Computed properties of CaMg4La5 (P4/mmm)

The starting structure is a calculated one from the Alexandria database (agm003649237).

We optimised the atoms and lattice with plane-wave r2SCAN in our DFT code, keeping the symmetry. We then ran the hybrid HSE06 (our DFT code) on the result. For comparison we relaxed it with PBEsol (our DFT code).

Computing times, on virtual CPUs of a shared AMD EPYC server
Method | k-points | One run
r2SCAN (our DFT code) | 8×8×2 | 77 s on 1 CPU
r2SCAN (VASP) | 8×8×2 | not given
PBEsol (our DFT code) | 8×8×2 | 49 s on 1 CPU
r2SCAN+SOC (our DFT code) | 8×8×2 | 72 s on 2 CPUs
HSE06 (our DFT code) | 8×8×2 | 68 s on 6 CPUs
HISS (our DFT code) | 8×8×2 | 59 s on 6 CPUs
One run is the wall time to compute the 10-atom cell from scratch, at fixed geometry with those k-points, plus any analysis of its bands, orbitals and charges, which differs between methods.

HSE06 tends to make a metal's bands too wide and its moments too large, so a GGA is often nearer to measurement. The density of states is a broadened average over interpolated bands, and can be 20% or more from the value at the Fermi level itself.

The crystal is tetragonal (P4/mmm). Its primitive cell in JSON:
{"lattice_angstrom": [[4.008, 0.0, 0.0], [0.0, 4.008, 0.0], [0.0, 0.0, 20.7648]], "species": ["Mg", "Mg", "Mg", "Mg", "Ca", "La", "La", "La", "La", "La"], "fractional": [[0.0, 0.0, 0.2155], [0.0, 0.0, 0.7845], [0.0, 0.0, 0.4046], [0.0, 0.0, 0.5954], [0.0, 0.0, 0.0], [0.5, 0.5, 0.5], [0.5, 0.5, 0.1248], [0.5, 0.5, 0.8752], [0.5, 0.5, 0.3092], [0.5, 0.5, 0.6908]]}

At 0 K, PBEsol finds no imaginary vibration at the zone centre.

Formation energy (eV/atom): r2SCAN gives −0.082, PBEsol gives −0.049
Volume per atom (Å³): r2SCAN gives 33.36, PBEsol gives 31.43
Bulk modulus (GPa): PBEsol gives 32
Density of states at E_F (states/eV per atom): r2SCAN gives 1.05, HSE06 gives 0.87, PBEsol gives 1.08
Shear modulus (GPa): PBEsol gives 19
Debye temperature from elasticity (K): PBEsol gives 219

It has no band gap in r2SCAN, and the states at the Fermi level are mainly La d. It has none in HSE06 or HISS either.